Relaxed structures: PbCdSeTe

In PbCdSeTe, every Cd atom was replaced by Mg or Sn. Each began in the structure of PbCdSeTe, and the atoms and the lattice relaxed within its symmetry.

PbCdSeTe (R3m), relaxed in PBEsol (VASP):
{"group": "R3m", "cell": {"a": 4.283, "c": 20.862}, "sites": [["Cd", "3a", 0, 0, 0.7442], ["Pb", "3a", 0, 0, 0.2552], ["Se", "3a", 0, 0, 0.0082], ["Te", "3a", 0, 0, 0.4924]]}

PbCdSeTe (R3m), relaxed in LDA (GPAW):
{"group": "R3m", "cell": {"a": 4.225, "c": 20.595}, "sites": [["Cd", "3a", 0, 0, 0.2558], ["Pb", "3a", 0, 0, 0.745], ["Se", "3a", 0, 0, 0.9914], ["Te", "3a", 0, 0, 0.5078]]}

PbMgSeTe (R3m), relaxed in LDA (GPAW):
{"group": "R3m", "cell": {"a": 4.169, "c": 20.754}, "sites": [["Mg", "3a", 0, 0, 0.2579], ["Pb", "3a", 0, 0, 0.746], ["Se", "3a", 0, 0, 0.9878], ["Te", "3a", 0, 0, 0.5082]]}

PbSnSeTe (R3m), relaxed in LDA (GPAW):
{"group": "R3m", "cell": {"a": 4.331, "c": 21.198}, "sites": [["Pb", "3a", 0, 0, 0.7449], ["Se", "3a", 0, 0, 0.9967], ["Sn", "3a", 0, 0, 0.2561], ["Te", "3a", 0, 0, 0.5023]]}

PbMgSeTe (R3m), held on the lattice of PbCdSeTe, relaxed in PBEsol (VASP):
{"group": "R3m", "cell": {"a": 4.283, "c": 20.861}, "sites": [["Mg", "3a", 0, 0, 0.258], ["Pb", "3a", 0, 0, 0.746], ["Se", "3a", 0, 0, 0.9879], ["Te", "3a", 0, 0, 0.5082]]}

PbMgSeTe (R3m), held on the lattice of PbCdSeTe, relaxed in LDA (GPAW):
{"group": "R3m", "cell": {"a": 4.225, "c": 20.595}, "sites": [["Mg", "3a", 0, 0, 0.742], ["Pb", "3a", 0, 0, 0.2541], ["Se", "3a", 0, 0, 0.012], ["Te", "3a", 0, 0, 0.4919]]}
